Tetragonal LaFeGa2O6 from first principles

This crystal was built from LaYAl2O6 (I-42m; itself made from LaAlO3 by substitution) by replacing Al by Sc, then replacing Y by Fe, then replacing Sc by Ga.

Structure relaxed by PBEsol in the program VASP. Also run on that structure: PBE+U (GPAW; U = 4.0 eV on Fe 3d). Relaxed separately: the machine-learned potential MACE-MPA-0.

Computing times, on virtual CPUs of a shared server
Method | k-points | One run
PBEsol (VASP) | 8×8×8 | not given
PBE+U (GPAW) | 8×8×8 | 4 min on 6 CPUs
r2SCAN (VASP) | 8×8×8 | not given
MACE-MPA-0 | n/a | under 1 s on 1 CPU
One run is the wall time to compute the 10-atom cell from scratch, at fixed geometry with those k-points, plus any analysis of its bands, orbitals and charges, which differs between methods.

A machine-learned potential finds that this structure, once disturbed, distorts and gains at least 112 meV per atom. The spins were started parallel, and another order may lie lower.

The crystal is tetragonal (I-42m). Its primitive cell in extended XYZ format, in Å:
10
Lattice="-2.6733 2.6733 3.7658 2.6733 -2.6733 3.7658 2.6733 2.6733 -3.7658" pbc="T T T"
O 1.76 1.76 2.156
O 0.913 0.913 5.922
O 0.913 -0.913 1.61
O -0.913 0.913 1.61
O 0 2.673 0
O 2.673 0 0
Ga 0 2.673 1.883
Ga 2.673 0 1.883
Fe 0 0 0
La 0 0 3.766

Property | Method and value
Band gap (eV) | PBEsol gives 0.53, PBE+U gives 1.47
Formation energy (eV/atom) | PBEsol gives −1.999
Spin moment per atom (μB) | PBEsol gives 0.50, PBE+U gives 0.50
Volume per atom (Å³) | PBEsol gives 10.77, MACE-MPA-0 gives 11.35
Harmonic-mean electron mass (m_e) | PBEsol gives 1.707

In PBEsol the valence edge is mainly O p; the conduction edge is mainly Fe d. In Quantum ESPRESSO, PBEsol gives a band gap of 0.65 eV.

At 0 K, MACE-MPA-0 finds it unstable, with imaginary vibration at the zone centre (down to 204i cm⁻¹).